Relaxed structures: InGa5P2As4

One point defect at a time was put into InGa5P2As4: Ga vacancy (site 2 of 5); Ga vacancy (site 3 of 5). The perfect cell has 36 atoms. Its lattice was held, and the atoms relaxed.

InGa5P2As4 (P3m1), relaxed in PBEsol (VASP):
{"group": "P3m1", "cell": {"a": 3.982, "c": 19.793}, "sites": [["As", "1a", 0, 0, 0.0324], ["As", "1a", 0, 0, 0.385], ["As", "1b", "1/3", "2/3", 0.2198], ["As", "1b", "1/3", "2/3", 0.8662], ["Ga", "1a", 0, 0, 0.5094], ["Ga", "1a", 0, 0, 0.8237], ["Ga", "1b", "1/3", "2/3", 0.3431], ["Ga", "1b", "1/3", "2/3", 0.6665], ["Ga", "1b", "1/3", "2/3", 0.9903], ["In", "1a", 0, 0, 0.1649], ["P", "1a", 0, 0, 0.7041], ["P", "1b", "1/3", "2/3", 0.5467]]}

A neutral Ga vacancy (site 2 of 5) in InGa5P2As4 (P3m1), 36-atom cell, spin-polarized, relaxed in PBEsol (VASP):
{"group": "P31m", "cell": {"a": 6.896, "c": 19.793}, "sites": [["As", "1a", 0, 0, 0.6144], ["As", "1a", 0, 0, 0.9674], ["As", "2b", "1/3", "2/3", 0.6132], ["As", "2b", "1/3", "2/3", 0.9728], ["As", "3c", 0, 0.6631, 0.7804], ["As", "3c", 0, 0.7073, 0.1396], ["Ga", "1a", 0, 0, 0.4883], ["Ga", "2b", "1/3", "2/3", 0.1732], ["Ga", "2b", "1/3", "2/3", 0.487], ["Ga", "3c", 0, 0.6657, 0.656], ["Ga", "3c", 0, 0.6712, 0.0162], ["Ga", "3c", 0, 0.6744, 0.3287], ["In", "1a", 0, 0, 0.8355], ["In", "2b", "1/3", "2/3", 0.8401], ["P", "1a", 0, 0, 0.2864], ["P", "2b", "1/3", "2/3", 0.294], ["P", "3c", 0, 0.6679, 0.4508]]}

A neutral Ga vacancy (site 3 of 5) in InGa5P2As4 (P3m1), 36-atom cell, relaxed in PBEsol (VASP):
{"group": "P31m", "cell": {"a": 6.896, "c": 19.793}, "sites": [["As", "1a", 0, 0, 0.1391], ["As", "1a", 0, 0, 0.674], ["As", "2b", "1/3", "2/3", 0.1345], ["As", "2b", "1/3", "2/3", 0.7906], ["As", "3c", 0, 0.3275, 0.6189], ["As", "3c", 0, 0.3282, 0.9686], ["Ga", "1a", 0, 0, 0.0156], ["Ga", "1a", 0, 0, 0.3346], ["Ga", "2b", "1/3", "2/3", 0.0088], ["Ga", "2b", "1/3", "2/3", 0.3367], ["Ga", "2b", "1/3", "2/3", 0.6676], ["Ga", "3c", 0, 0.3306, 0.4928], ["Ga", "3c", 0, 0.3358, 0.1784], ["In", "3c", 0, 0.2648, 0.8345], ["P", "1a", 0, 0, 0.4554], ["P", "2b", "1/3", "2/3", 0.4577], ["P", "3c", 0, 0.3347, 0.299]]}
